Relaxed structures: MgZn4O5

One point defect at a time was put into MgZn4O5: O vacancy (site 2 of 5); Zn vacancy (site 1 of 4); Zn vacancy (site 3 of 4). The perfect cell has 30 atoms. Its lattice was held, and the atoms relaxed.

A neutral O vacancy (site 2 of 5) in MgZn4O5 (Cm), 30-atom cell, relaxed in PBEsol (VASP):
29
Lattice="5.3445 -4.8503 -0.0079 5.3445 4.8503 -0.0079 -3.8971 0 6.859" pbc="T T T"
Zn 5.349 1.617 -0.001
Zn 5.461 -4.653 0.072
Zn 5.461 -1.814 0.072
O 5.815 -0.052 0.995
O 5.815 3.286 0.995
Zn 2.413 -1.6 1.349
Zn 7.758 -0.016 1.341
Zn 2.171 1.617 1.276
O 2.912 -3.234 2.377
O 2.859 0.052 2.356
O 2.859 3.181 2.356
Mg 4.815 0.012 2.703
Mg 4.815 3.222 2.703
Mg 4.816 -3.234 2.809
O 5.321 -1.599 3.737
O -0.024 -0.018 3.745
O 5.332 1.617 3.723
Zn 1.924 -3.234 4.113
Zn 1.929 -0.009 4.114
Zn 1.929 3.242 4.114
O 2.453 -1.619 5.146
O 2.436 1.617 5.14
O -2.892 0.002 5.154
Zn 4.416 -1.587 5.509
Zn -0.928 -0.03 5.517
Zn 4.398 1.617 5.471
O -0.405 -1.647 6.538
O 4.939 0.03 6.53
O -0.505 1.617 6.53

A neutral Zn vacancy (site 1 of 4) in MgZn4O5 (Cm), 30-atom cell, spin-polarized, relaxed in PBEsol (VASP):
29
Lattice="5.3445 -4.8503 -0.0079 5.3445 4.8503 -0.0079 -3.8971 0 6.859" pbc="T T T"
O 5.805 0 1.012
O 5.872 -3.054 1.118
O 5.872 3.054 1.118
Zn 2.399 -1.606 1.35
Zn 7.76 0 1.376
Zn 2.399 1.606 1.35
O 2.909 -3.231 2.393
O 2.933 0 2.376
O 2.909 3.231 2.393
Mg 4.852 -3.241 2.751
Mg 4.864 0 2.754
Mg 4.852 3.241 2.751
O 5.32 -1.619 3.777
O 0.017 0 3.766
O 5.32 1.619 3.777
Zn 1.911 -3.244 4.118
Zn 1.944 0 4.09
Zn 1.911 3.244 4.118
O 7.867 0 4.943
O 2.428 -1.62 5.11
O 2.428 1.62 5.11
Zn 4.389 -1.604 5.505
Zn -0.984 0 5.481
Zn 4.389 1.604 5.505
O -0.482 -1.606 6.507
O 4.663 0 6.499
O -0.482 1.606 6.507
Zn 1.465 -1.632 6.834
Zn 1.465 1.632 6.834

A neutral Zn vacancy (site 3 of 4) in MgZn4O5 (Cm), 30-atom cell, spin-polarized, relaxed in PBEsol (VASP):
29
Lattice="5.3445 -4.8503 -0.0079 5.3445 4.8503 -0.0079 -3.8971 0 6.859" pbc="T T T"
Zn 0.022 0 0.02
O 5.804 -3.225 1.032
O 5.835 0 1.02
O 5.804 3.225 1.032
Zn 2.401 -1.604 1.375
Zn 7.774 0 1.362
Zn 2.401 1.604 1.375
O 2.989 0 2.199
O 2.898 -3.223 2.375
O 2.898 3.223 2.375
Mg 4.846 0 2.748
Mg 4.855 -3.226 2.764
Mg 4.855 3.226 2.764
O -0.25 0 3.75
O 5.347 -1.602 3.759
O 5.347 1.602 3.759
Zn 1.936 -3.222 4.1
Zn 1.936 3.222 4.1
O 7.755 0 5.139
O 2.491 -1.78 5.223
O 2.491 1.78 5.223
Zn 4.377 -1.606 5.468
Zn -0.957 0 5.492
Zn 4.377 1.606 5.468
O -0.482 -1.622 6.52
O 4.867 0 6.505
O -0.482 1.622 6.52
Zn 1.472 -1.599 6.825
Zn 1.472 1.599 6.825
